Ni2FeNbO6 (R3)

The starting structure is that of Mn2FeWO6 (R3), with Mn replaced by Ni, and W replaced by Nb.

VASP relaxed the atoms and the lattice in PBE+U, with PBE PAW potentials (O, Fe_pv, Ni_pv, Nb_pv), a 520 eV cutoff, Gaussian smearing of 0.05 eV, U = 5.3 eV on Fe d, U = 6.2 eV on Ni d and 5×5×5 k-points along the computed cell's own vectors. r2SCAN was run once at that geometry, with no U, from the same starting spins. The spins are collinear and spin–orbit coupling is left out, so no moment has an orbital part. An atom's moment is the part within a sphere round it, so the atoms' moments needn't add up to the cell's. In a test, such moments on V to Ni lay typically 0.2 to 0.4 μB from measured ordered moments. In a test, a search of spin orders like the one below ended with antiparallel spins for three in four known antiferromagnets, and with parallel ones for seven in eight ferromagnets.

Computing times, on virtual CPUs of a shared server
Method | k-points | Work | Runs | Total CPU time
PBE+U (VASP) | 5×5×5 | 1 cell of 10 atoms, relaxed | 12 | 52 min
r2SCAN (VASP) | 5×5×5 | 1 cell of 10 atoms, fixed geometry | 1 | 19 min
A total includes any relaxation, mostly from another method's geometry, and further runs for band edges, spin states, other properties or references, whose cells and meshes can differ.

The PBE+U formation energy is against the pure elements, each relaxed by the same method but with no U on Fe or Ni. It includes the fitted corrections of Wang et al. (2021) that the Materials Project uses: −0.687 eV for each O, −2.256 eV for each Fe and −2.541 eV for each Ni. In a test on known compounds, such values lay typically 0.05 eV per atom from measured enthalpies, and over 0.18 in one case of ten. It doesn't show whether the crystal is stable against other compounds.

The crystal is trigonal (R3). Its 10-atom cell in fractional coordinates:
a, b, c = 5.564, 5.564, 5.564 Å; α, β, γ = 55.15°, 55.15°, 55.15°
O 0.7929 0.401 0.1173
O 0.1173 0.7929 0.401
O 0.401 0.1173 0.7929
O 0.9055 0.2873 0.6206
O 0.6206 0.9055 0.2873
O 0.2873 0.6206 0.9055
Fe 0.4989 0.4989 0.4989
Ni 0.2038 0.2038 0.2038
Ni 0.7084 0.7084 0.7084
Nb 0.0005 0.0005 0.0005

Spin moments in μB, in the same order of atoms:
PBE+U: 0.12 0.12 0.12 0.04 0.04 0.04 4.28 1.77 −1.75 0.10
r2SCAN: 0.15 0.15 0.15 0.05 0.05 0.05 4.08 1.65 −1.58 0.12

Net spin moment of the 10-atom cell: PBE+U gives 5.00 μB, r2SCAN gives 5.00 μB
Formation energy: PBE+U gives −1.976 eV/atom
Volume: PBE+U gives 10.81 Å³ per atom

In PBE+U the state given has antiparallel spins that don't cancel, and a gap at the computed k-points. Its spins started with sizes of 5 μB on Fe and 3 μB on Ni. The crystal was first relaxed from a start with parallel spins, and two other patterns of signs were then tried at that geometry. The lower lay 24 meV per atom of Fe or Ni below the first state, so it was relaxed in its turn and is the one given. The first had parallel spins, with a net moment of 9.00 μB for this cell. An order that wasn't tried may lie lower. The relaxation kept the symmetry of the atoms and their starting spins. Any distortions of under 0.02 Å were then averaged out.